Crystal record: BaLa (P-6m2)

BaLa was built from BaSr (P-6m2) by replacing Sr by La.

Structure relaxed by PBEsol in our DFT code. Relaxed separately: the hybrid HSE06 (our DFT code).

Computing times, on virtual CPUs of a shared AMD EPYC server
Method | k-points | One run
PBEsol (our DFT code) | 11×11×6 | 12 s on 1 CPU
r2SCAN (our DFT code) | 11×11×6 | 29 s on 1 CPU
HSEsol (our DFT code) | 9×9×5 | 40 s on 2 CPUs
HSE06 (our DFT code) | 9×9×5 | 41 s on 2 CPUs
RPA@r2SCAN (VASP) | n/a | not given
One run is the wall time to compute the 2-atom cell from scratch, at fixed geometry with those k-points, plus any analysis of its bands, orbitals and charges, which differs between methods. The RPA's time for a cell covers about twenty starts of its program, on the primitive cell and several k-meshes, which count as one run.

The plasma energy is the unscreened one, from the bands' slopes on the Fermi surface, which was sampled on a fine grid of its own, and not on the k-mesh. It is not the plasmon's energy, which is shifted by transitions between bands. Among metals that have been measured, Drude fits to optical data mostly come within 10% of such values for simple and noble metals. They are up to about 40% lower for transition metals and their compounds, and lower still for strongly correlated ones. The mean over directions is a root mean square. The product ρλ of resistivity and mean free path follows from the Fermi surface alone, which was sampled on a fine grid of its own, and not on the k-mesh. It assumes one mean free path λ for all electrons, and gives neither ρ nor λ by itself. The smaller it is, the less resistivity a thin film's or wire's surfaces add. As a guide to real films it is rough: among metals that have been measured, fits to resistivity against thickness match it for some, and are larger for most, at times tenfold. The mean over directions is a harmonic one. HSE06 tends to make a metal's bands too wide and its moments too large, so a GGA is often nearer to measurement.

The crystal is hexagonal (P-6m2). Its primitive cell in extended XYZ format, in Å:
2
Lattice="3.8847 0 0 -1.9423 3.3642 0 0 0 6.465" pbc="T T T"
La 0 2.243 3.233
Ba 0 0 0

Property | Method and value
Formation energy (eV/atom) | PBEsol gives 0.193, HSE06 gives 0.219
Volume per atom (Å³) | PBEsol gives 42.25, HSE06 gives 48.79
Drude plasma energy (mean over directions), in eV | PBEsol gives 3.58
Resistivity times mean free path, ρλ (mean over directions), in 10⁻¹⁶ Ω m² | PBEsol gives 12.6

It has no band gap in PBEsol, and the states at the Fermi level are mainly La d. It has none in HSEsol or HSE06 either. r2SCAN in our DFT code disagrees on the resistivity times mean free path, ρλ (mean over directions), giving 16.3 × 10⁻¹⁶ Ω m². Local-orbital BLYP in the program SIESTA disagrees on the resistivity times mean free path, ρλ (mean over directions), giving 15.9 × 10⁻¹⁶ Ω m².

At 0 K, LDA in the program GPAW finds no imaginary vibration at the zone centre. In PBEsol it is unstable against its elements. The RPA's numerical error is about 5 meV per atom in a crystal with a clear gap and 15 in one without, or at times three times that, so it doesn't resolve smaller differences. In RPA@r2SCAN (VASP), at the PBEsol geometry and so with some strain energy, this crystal's formation energy from the elements is 0.193 eV/atom.